Crystal record: In5As2Sb3 (R3m)

This crystal was built from In5P2Sb3 (R3m; itself made from InSb by substitution) by replacing P by As.

Structure relaxed by PBEsol in the program Quantum ESPRESSO. Relaxed separately: the machine-learned potential PET-OMat-S and PBE (VASP).

Computing times, on virtual CPUs of a shared server
Method | k-points | One run
PBEsol (Quantum ESPRESSO) | 7×7×7 | 4 min on 16 CPUs
PBE (VASP) | 7×7×7 | not given
PET-OMat-S | n/a | under 1 s on 1 CPU
One run is the wall time to compute the 10-atom cell from scratch, at fixed geometry with those k-points, plus any analysis of its bands, orbitals and charges, which differs between methods.

data_In5As2Sb3
_symmetry_space_group_name_H-M 'R3m'
_symmetry_Int_Tables_number 160
_cell_length_a 4.489
_cell_length_b 4.489
_cell_length_c 54.926
_cell_angle_alpha 90
_cell_angle_beta 90
_cell_angle_gamma 120
loop_
_atom_site_label
_atom_site_fract_x
_atom_site_fract_y
_atom_site_fract_z
As1 0 0 0.4525
As2 0 0 0.8481
In1 0 0 0.0016
In2 0 0 0.4046
In3 0 0 0.7999
In4 0 0 0.1954
In5 0 0 0.5986
Sb1 0 0 0.0527
Sb2 0 0 0.2469
Sb3 0 0 0.6498

Method | Formation energy (eV/atom) | Volume per atom (Å³) | Bulk modulus (GPa)
PBEsol | −0.103 | 31.95 | n/a
PET-OMat-S | −0.142 | 33.73 | 40
PBE | −0.149 | 33.72 | n/a

It has no band gap in PBEsol. mBJ in the program VASP has no result, as it failed a test of convergence.

The measured band gap is 0.09 eV at 77 K (Lin et al., 2015; on samples of about this composition whose sites are disordered), while PBEsol gives 0.00 eV.

At 0 K, PET-OMat-S finds no imaginary vibration in a supercell of 40 atoms.